Computed properties of Pb2SnNb3O9 (Cmmm)

This crystal was modelled from Pb2SnTi3O9 (Cmmm; itself made from PbTiO3 by substitution) by replacing Ti by Nb.

Method
r2SCAN: meta-GGA DFT (VASP), gave the structure
PBEsol: plane-wave DFT (VASP), relaxed for itself
MACE-MPA-0: machine-learned potential, relaxed for itself

Computing times, on virtual CPUs of a shared Intel Xeon server
Method | k-points | One run
r2SCAN (VASP) | 6×6×8 | 3.6 min on 16 CPUs
PBEsol (VASP) | 6×6×8 | 2.7 min on 8 CPUs
MACE-MPA-0 | n/a | under 1 s on 1 CPU
One run is the wall time to compute the 15-atom cell from scratch, at fixed geometry with those k-points, plus any analysis of its bands, orbitals and charges, which differs between methods.

A machine-learned potential finds that this structure, once disturbed, distorts and gains at least 9 meV per atom. Optical values are for the mean permittivity over polarisations, from direct transitions, broadened by 0.1 eV or more, and lack excitons, local fields and phonons. They have a k-mesh of their own (8×8×12), which can leave them a few per cent off. Free electrons have Gaussian fillings of 0.2 eV here, and an assumed damping of 0.1 eV. In tests on known metals, the reflectance of orange or red light was typically 5 points off, but up to 30 in coloured ones such as copper and gold. A good reflector's index mostly follows from the damping, and can be several times off. In tests on known crystals, the index and extinction at 193 nm were typically 0.1 off, and at times 0.6.

Properties
Formation energy (eV/atom): r2SCAN gives −2.169, PBEsol gives −2.079, MACE-MPA-0 gives −2.038
Volume per atom (Å³): r2SCAN gives 13.32, PBEsol gives 13.11, MACE-MPA-0 gives 13.94
Reflectance at 589 nm (%): r2SCAN gives 41.0, PBEsol gives 24.7
Refractive index at 589 nm: r2SCAN gives 0.43, PBEsol gives 0.56
Extinction coefficient at 193 nm: r2SCAN gives 2.02, PBEsol gives 2.06
Bulk modulus (GPa): MACE-MPA-0 gives 183

It has no band gap in r2SCAN, and the states at the Fermi level are mainly Nb d.

Stability
At 0 K, MACE-MPA-0 finds it unstable, with imaginary vibration at the zone centre (down to 33i cm⁻¹).

Structure
The crystal is orthorhombic (Cmmm). Its primitive cell in POSCAR format:
Pb2SnNb3O9
1.0
2.865 -8.6058 0
2.865 8.6058 0
0 0 4.0504
O Nb Sn Pb
9 3 1 2
Direct
0.5 0 0.5
0.3332 0.1665 0.5
0.6664 0.3336 0
0.8335 0.6668 0.5
0.6668 0.8335 0.5
0 0 0
0.1665 0.3332 0.5
0 0.5 0.5
0.3336 0.6664 0
0.6665 0.3335 0.5
0 0 0.5
0.3335 0.6665 0.5
0.5 0.5 0
0.166 0.834 0
0.834 0.166 0